Relaxed structures: In2PBr

Sheets with different numbers of (010) layers were taken from layered In2PBr, stacked as in the bulk. Indices refer to the conventional cell of the ordered crystal (Pmn21). Each sheet stands free in vacuum, and its atoms and in-plane lattice relaxed.

In2PBr (Pmn21), relaxed in PBE+D3(BJ) (GPAW):
{"group": "Pmn2_1", "cell": {"a": 3.843, "b": 11.094, "c": 5.472}, "sites": [["Br", "2a", 0, 0.0756, 0.184], ["In", "2a", 0, 0.5923, 0.1372], ["In", "2a", 0, 0.7481, 0.7296], ["P", "2a", 0, 0.3801, 0.9492]]}

A sheet of In2PBr (Pmn21), 2 layers, relaxed in PBE+D3(BJ) (GPAW):
16
Lattice="5.436 0 0 0 3.8395 0 0 0 34.1245" pbc="T T F"
Br 1.022 0 6.664
In 1.253 1.92 8.637
P 5.161 0 10.077
In 3.46 1.92 10.399
In 0.739 0 12.436
P 2.44 1.92 12.753
In 3.965 0 14.188
Br 3.705 1.92 16.146
Br 0.987 0 17.978
In 1.247 1.92 19.937
P 5.158 0 21.371
In 3.457 1.92 21.688
In 0.742 0 23.726
P 2.443 1.92 24.047
In 3.971 0 25.487
Br 3.74 1.92 27.461
